Relaxed structures: Sc2AlN3

One point defect at a time was put into Sc2AlN3: Al-on-Sc antisite (site 2 of 3); Sc vacancy (site 3 of 3); H interstitial. The perfect cell has 24 atoms. Its lattice was held, and the atoms relaxed.

A neutral Al-on-Sc antisite (site 2 of 3) in Sc2AlN3 (P2/m), 24-atom cell, relaxed in PBE (Quantum ESPRESSO):
{"group": "C2/m", "cell": {"a": 10.787, "b": 6.205, "c": 9.292, "beta": 125.15}, "sites": [["Al", "2b", 0, 0.5, 0], ["Al", "8j", 0.2456, 0.2516, 0.3281], ["N", "4h", 0, 0.2476, 0.5], ["N", "4i", 0.2409, 0.5, 0.1715], ["N", "4i", 0.2485, 0, 0.497], ["N", "4i", 0.2497, 0.5, 0.8243], ["N", "8j", 0.0057, 0.2567, 0.1666], ["Sc", "2a", 0, 0, 0], ["Sc", "4e", 0.25, 0.25, 0], ["Sc", "4i", 0.0046, 0, 0.3379], ["Sc", "4i", 0.0058, 0.5, 0.3386]]}

A neutral Sc vacancy (site 3 of 3) in Sc2AlN3 (P2/m), 24-atom cell, spin-polarized, relaxed in PBE (Quantum ESPRESSO):
23
Lattice="0 -6.2054 0 5.3933 -3.1027 -0.0153 -0.0217 3.1027 7.5976" pbc="T T T"
Sc 2.723 -4.654 0.015
Sc 5.382 -6.175 0.092
Sc 5.382 -3.133 0.092
N 3.519 -6.259 1.235
N 3.519 -3.049 1.235
N 1.025 -1.551 1.327
N 0.96 -4.654 1.363
Al 1.891 -6.204 2.477
Al 1.891 -3.104 2.477
Sc 4.474 -1.551 2.576
N 2.652 -4.654 3.791
N 2.653 -1.551 3.751
N 5.319 -6.276 3.885
N 5.319 -3.032 3.885
Sc 0.83 -1.551 4.94
Al 3.606 -6.161 4.994
Al 3.606 -3.147 4.994
Sc 0.877 1.551 5.068
N 4.419 -4.654 6.226
N 1.811 -3.092 6.274
N 4.441 -1.551 6.29
N 1.811 -0.011 6.274
Sc 2.695 -4.654 7.534

A neutral H interstitial in Sc2AlN3 (P2/m), 24-atom cell, relaxed in PBE (Quantum ESPRESSO):
25
Lattice="0 -6.2054 0 5.3933 -3.1027 -0.0153 -0.0217 3.1027 7.5976" pbc="T T T"
Sc 2.721 -4.592 0.045
Sc 0.048 -6.124 0.075
Sc 0.048 -3.06 0.075
N 3.601 -6.149 1.304
N 3.601 -3.035 1.304
N 0.964 -4.592 1.358
N 0.988 -1.489 1.401
Al 1.929 -6.206 2.458
Al 1.929 -2.978 2.458
Sc 4.494 -7.695 2.607
Sc 4.522 -4.592 2.567
N 2.436 -4.592 3.505
N 2.626 -1.489 3.745
N 5.187 -6.136 3.941
N 5.187 -3.048 3.941
H 3.082 -4.592 4.325
Sc 0.908 -1.489 5.041
Sc 0.886 -4.592 5.059
Al 3.706 -2.892 5.266
Al 3.706 -0.087 5.266
N 4.448 -4.592 6.284
N 1.907 -3.041 6.259
N 4.489 -1.489 6.345
N 1.907 0.063 6.259
Sc 2.729 -4.592 7.575
